Relaxed structures: HfPdAuAl

In HfPdAuAl, every Au atom was replaced by Ni, Ag, Cd or Pt. Each began in the structure of HfPdAuAl, and the atoms and the lattice relaxed within its symmetry.

HfPdAuAl (F-43m), relaxed in PBEsol (our DFT code):
{"group": "F-43m", "cell": {"a": 6.447}, "sites": [["Al", "4b", 0, 0, 0.5], ["Au", "4d", 0.25, 0.25, 0.75], ["Hf", "4a", 0, 0, 0], ["Pd", "4c", 0.25, 0.25, 0.25]]}

HfPdAuAl (F-43m), relaxed in LDA (VASP):
{"group": "F-43m", "cell": {"a": 6.396}, "sites": [["Al", "4b", 0, 0, 0.5], ["Au", "4d", 0.25, 0.25, 0.75], ["Hf", "4a", 0, 0, 0], ["Pd", "4c", 0.25, 0.25, 0.25]]}

HfPdAuAl (F-43m), relaxed in MS-PBEl (VASP):
{"group": "F-43m", "cell": {"a": 6.46}, "sites": [["Al", "4b", 0, 0, 0.5], ["Au", "4d", 0.25, 0.25, 0.75], ["Hf", "4a", 0, 0, 0], ["Pd", "4c", 0.25, 0.25, 0.25]]}

HfPdAuAl (F-43m), relaxed in SCAN (GPAW):
{"group": "F-43m", "cell": {"a": 6.439}, "sites": [["Al", "4b", 0, 0, 0.5], ["Au", "4d", 0.25, 0.25, 0.75], ["Hf", "4a", 0, 0, 0], ["Pd", "4c", 0.25, 0.25, 0.25]]}

HfPdAuAl (F-43m), relaxed in HISS (our DFT code):
{"group": "F-43m", "cell": {"a": 6.477}, "sites": [["Al", "4b", 0, 0, 0.5], ["Au", "4d", 0.25, 0.25, 0.75], ["Hf", "4a", 0, 0, 0], ["Pd", "4c", 0.25, 0.25, 0.25]]}

HfPdAuAl (F-43m), relaxed in HSE06 (our DFT code):
{"group": "F-43m", "cell": {"a": 6.488}, "sites": [["Al", "4b", 0, 0, 0.5], ["Au", "4d", 0.25, 0.25, 0.75], ["Hf", "4a", 0, 0, 0], ["Pd", "4c", 0.25, 0.25, 0.25]]}

HfPdNiAl (F-43m), relaxed in MS-PBEl (VASP):
{"group": "F-43m", "cell": {"a": 6.221}, "sites": [["Al", "4b", 0, 0, 0.5], ["Hf", "4a", 0, 0, 0], ["Ni", "4d", 0.25, 0.25, 0.75], ["Pd", "4c", 0.25, 0.25, 0.25]]}

HfPdNiAl (F-43m), relaxed in SCAN (GPAW):
{"group": "F-43m", "cell": {"a": 6.197}, "sites": [["Al", "4b", 0, 0, 0.5], ["Hf", "4a", 0, 0, 0], ["Ni", "4d", 0.25, 0.25, 0.75], ["Pd", "4c", 0.25, 0.25, 0.25]]}

HfPdNiAl (F-43m), relaxed in HISS (our DFT code):
{"group": "F-43m", "cell": {"a": 6.229}, "sites": [["Al", "4b", 0, 0, 0.5], ["Hf", "4a", 0, 0, 0], ["Ni", "4d", 0.25, 0.25, 0.75], ["Pd", "4c", 0.25, 0.25, 0.25]]}

HfPdNiAl (F-43m), relaxed in HSE06 (our DFT code):
{"group": "F-43m", "cell": {"a": 6.242}, "sites": [["Al", "4b", 0, 0, 0.5], ["Hf", "4a", 0, 0, 0], ["Ni", "4d", 0.25, 0.25, 0.75], ["Pd", "4c", 0.25, 0.25, 0.25]]}

HfPdAgAl (F-43m), relaxed in PBEsol (our DFT code):
{"group": "F-43m", "cell": {"a": 6.432}, "sites": [["Ag", "4d", 0.25, 0.25, 0.75], ["Al", "4b", 0, 0, 0.5], ["Hf", "4a", 0, 0, 0], ["Pd", "4c", 0.25, 0.25, 0.25]]}

HfPdAgAl (F-43m), relaxed in LDA (VASP):
{"group": "F-43m", "cell": {"a": 6.374}, "sites": [["Ag", "4d", 0.25, 0.25, 0.75], ["Al", "4b", 0, 0, 0.5], ["Hf", "4a", 0, 0, 0], ["Pd", "4c", 0.25, 0.25, 0.25]]}

HfPdAgAl (F-43m), relaxed in MS-PBEl (VASP):
{"group": "F-43m", "cell": {"a": 6.454}, "sites": [["Ag", "4d", 0.25, 0.25, 0.75], ["Al", "4b", 0, 0, 0.5], ["Hf", "4a", 0, 0, 0], ["Pd", "4c", 0.25, 0.25, 0.25]]}

HfPdAgAl (F-43m), relaxed in SCAN (GPAW):
{"group": "F-43m", "cell": {"a": 6.429}, "sites": [["Ag", "4d", 0.25, 0.25, 0.75], ["Al", "4b", 0, 0, 0.5], ["Hf", "4a", 0, 0, 0], ["Pd", "4c", 0.25, 0.25, 0.25]]}

HfPdAgAl (F-43m), relaxed in HISS (our DFT code):
{"group": "F-43m", "cell": {"a": 6.471}, "sites": [["Ag", "4d", 0.25, 0.25, 0.75], ["Al", "4b", 0, 0, 0.5], ["Hf", "4a", 0, 0, 0], ["Pd", "4c", 0.25, 0.25, 0.25]]}

HfPdAgAl (F-43m), relaxed in HSE06 (our DFT code):
{"group": "F-43m", "cell": {"a": 6.48}, "sites": [["Ag", "4d", 0.25, 0.25, 0.75], ["Al", "4b", 0, 0, 0.5], ["Hf", "4a", 0, 0, 0], ["Pd", "4c", 0.25, 0.25, 0.25]]}

HfPdCdAl (F-43m), relaxed in PBEsol (our DFT code):
{"group": "F-43m", "cell": {"a": 6.521}, "sites": [["Al", "4b", 0, 0, 0.5], ["Cd", "4d", 0.25, 0.25, 0.75], ["Hf", "4a", 0, 0, 0], ["Pd", "4c", 0.25, 0.25, 0.25]]}

HfPdCdAl (F-43m), relaxed in LDA (VASP):
{"group": "F-43m", "cell": {"a": 6.465}, "sites": [["Al", "4b", 0, 0, 0.5], ["Cd", "4d", 0.25, 0.25, 0.75], ["Hf", "4a", 0, 0, 0], ["Pd", "4c", 0.25, 0.25, 0.25]]}

HfPdCdAl (F-43m), relaxed in MS-PBEl (VASP):
{"group": "F-43m", "cell": {"a": 6.549}, "sites": [["Al", "4b", 0, 0, 0.5], ["Cd", "4d", 0.25, 0.25, 0.75], ["Hf", "4a", 0, 0, 0], ["Pd", "4c", 0.25, 0.25, 0.25]]}

HfPdCdAl (F-43m), relaxed in SCAN (GPAW):
{"group": "F-43m", "cell": {"a": 6.514}, "sites": [["Al", "4b", 0, 0, 0.5], ["Cd", "4d", 0.25, 0.25, 0.75], ["Hf", "4a", 0, 0, 0], ["Pd", "4c", 0.25, 0.25, 0.25]]}

HfPdCdAl (F-43m), relaxed in HISS (our DFT code):
{"group": "F-43m", "cell": {"a": 6.559}, "sites": [["Al", "4b", 0, 0, 0.5], ["Cd", "4d", 0.25, 0.25, 0.75], ["Hf", "4a", 0, 0, 0], ["Pd", "4c", 0.25, 0.25, 0.25]]}

HfPdCdAl (F-43m), relaxed in HSE06 (our DFT code):
{"group": "F-43m", "cell": {"a": 6.571}, "sites": [["Al", "4b", 0, 0, 0.5], ["Cd", "4d", 0.25, 0.25, 0.75], ["Hf", "4a", 0, 0, 0], ["Pd", "4c", 0.25, 0.25, 0.25]]}

HfPdPtAl (F-43m), unstable to distortion according to a learned potential, relaxed in PBEsol (our DFT code):
{"group": "F-43m", "cell": {"a": 6.369}, "sites": [["Al", "4b", 0, 0, 0.5], ["Hf", "4a", 0, 0, 0], ["Pd", "4c", 0.25, 0.25, 0.25], ["Pt", "4d", 0.25, 0.25, 0.75]]}

HfPdPtAl (F-43m), unstable to distortion according to a learned potential, relaxed in LDA (VASP):
{"group": "F-43m", "cell": {"a": 6.322}, "sites": [["Al", "4b", 0, 0, 0.5], ["Hf", "4a", 0, 0, 0], ["Pd", "4c", 0.25, 0.25, 0.25], ["Pt", "4d", 0.25, 0.25, 0.75]]}

HfPdPtAl (F-43m), unstable to distortion according to a learned potential, relaxed in MS-PBEl (VASP):
{"group": "F-43m", "cell": {"a": 6.378}, "sites": [["Al", "4b", 0, 0, 0.5], ["Hf", "4a", 0, 0, 0], ["Pd", "4c", 0.25, 0.25, 0.25], ["Pt", "4d", 0.25, 0.25, 0.75]]}

HfPdPtAl (F-43m), unstable to distortion according to a learned potential, relaxed in SCAN (GPAW):
{"group": "F-43m", "cell": {"a": 6.349}, "sites": [["Al", "4b", 0, 0, 0.5], ["Hf", "4a", 0, 0, 0], ["Pd", "4c", 0.25, 0.25, 0.25], ["Pt", "4d", 0.25, 0.25, 0.75]]}

HfPdPtAl (F-43m), unstable to distortion according to a learned potential, relaxed in HISS (our DFT code):
{"group": "F-43m", "cell": {"a": 6.389}, "sites": [["Al", "4b", 0, 0, 0.5], ["Hf", "4a", 0, 0, 0], ["Pd", "4c", 0.25, 0.25, 0.25], ["Pt", "4d", 0.25, 0.25, 0.75]]}

HfPdPtAl (F-43m), unstable to distortion according to a learned potential, relaxed in HSE06 (our DFT code):
{"group": "F-43m", "cell": {"a": 6.401}, "sites": [["Al", "4b", 0, 0, 0.5], ["Hf", "4a", 0, 0, 0], ["Pd", "4c", 0.25, 0.25, 0.25], ["Pt", "4d", 0.25, 0.25, 0.75]]}

HfPdNiAl (F-43m), held on the lattice of HfPdAuAl, spin-polarized, relaxed in r2SCAN (our DFT code):
{"group": "F-43m", "cell": {"a": 6.479}, "sites": [["Al", "4b", 0, 0, 0.5], ["Hf", "4a", 0, 0, 0], ["Ni", "4d", 0.25, 0.25, 0.75], ["Pd", "4c", 0.25, 0.25, 0.25]]}

HfPdNiAl (F-43m), held on the lattice of HfPdAuAl, spin-polarized, relaxed in PBEsol (our DFT code):
{"group": "F-43m", "cell": {"a": 6.447}, "sites": [["Al", "4b", 0, 0, 0.5], ["Hf", "4a", 0, 0, 0], ["Ni", "4d", 0.25, 0.25, 0.75], ["Pd", "4c", 0.25, 0.25, 0.25]]}

HfPdNiAl (F-43m), held on the lattice of HfPdAuAl, spin-polarized, relaxed in LDA (VASP):
{"group": "F-43m", "cell": {"a": 6.397}, "sites": [["Al", "4b", 0, 0, 0.5], ["Hf", "4a", 0, 0, 0], ["Ni", "4d", 0.25, 0.25, 0.75], ["Pd", "4c", 0.25, 0.25, 0.25]]}

HfPdNiAl (F-43m), held on the lattice of HfPdAuAl, spin-polarized, relaxed in MS-PBEl (VASP):
{"group": "F-43m", "cell": {"a": 6.459}, "sites": [["Al", "4b", 0, 0, 0.5], ["Hf", "4a", 0, 0, 0], ["Ni", "4d", 0.25, 0.25, 0.75], ["Pd", "4c", 0.25, 0.25, 0.25]]}

HfPdNiAl (F-43m), held on the lattice of HfPdAuAl, spin-polarized, relaxed in HSE06 (our DFT code):
{"group": "F-43m", "cell": {"a": 6.488}, "sites": [["Al", "4b", 0, 0, 0.5], ["Hf", "4a", 0, 0, 0], ["Ni", "4d", 0.25, 0.25, 0.75], ["Pd", "4c", 0.25, 0.25, 0.25]]}
